Crystal record: Co3ZnF8 (P2/m)

The starting structure is that of CoF2 (P4_2/mnm), with 1/4 of the Co replaced by Zn in one ordered arrangement.

How was it computed?
VASP relaxed the cell in PBE, with PBE PAW potentials (F, Co, Zn), a 520 eV cutoff, Gaussian smearing of 0.02 eV. That geometry also served for the hybrid HSE03 (VASP) and r2SCAN (GPAW). A copy was also relaxed with the machine-learned potential PET-OMat-S.

Computing times, on virtual CPUs of a shared server
Method | k-points | One run
PBE (VASP) | 5×7×3 | not given
r2SCAN (GPAW) | 5×7×3 | 9.8 min on 8 CPUs
HSE03 (VASP) | 3×4×2 | not given
PET-OMat-S | n/a | under 1 s on 1 CPU
One run is the wall time to compute the 12-atom cell from scratch, at fixed geometry with those k-points, plus any analysis of its bands, orbitals and charges, which differs between methods.

The spins were started parallel, and another order may lie lower. A review of the runs doubts the band gap from HSE03 (VASP), as the run may have ended in a false, metastable or unconverged electronic or spin state.

Where are the atoms?
The crystal is monoclinic (P2/m). Its primitive cell in fractional coordinates:
a, b, c = 4.736, 3.222, 9.472 Å; α, β, γ = 90°, 89.96°, 90°
F 0.3031 0 0.9027
F 0.6969 0 0.0973
F 0.197 0.5 0.1511
F 0.803 0.5 0.8489
F 0.3031 0 0.4004
F 0.6969 0 0.5996
F 0.1942 0.5 0.6532
F 0.8058 0.5 0.3468
Co 0.0003 0 0.752
Co 0.5 0.5 0
Co 0.9997 0 0.248
Zn 0.5 0.5 0.5

Zn has 6 F at 2.05 to 2.09 Å; Co has 6 F at 2.02 to 2.08 Å.

What does the calculation predict?
Band gap (eV): PBE gives 0.51, HSE03 gives 4.25, r2SCAN gives 1.84
Formation energy (eV/atom): PBE gives −1.875
Spin moment per atom (μB): PBE gives 0.75, HSE03 gives 0.75, r2SCAN gives 0.75
Volume per atom (Å³): PBE gives 12.04, PET-OMat-S gives 12.13
Bulk modulus (GPa): PET-OMat-S gives 97

In PBE the valence edge is mainly Co d; the conduction edge is mainly Co d.

What is known of its stability?
At 0 K, PET-OMat-S finds no imaginary vibration in a supercell of 48 atoms.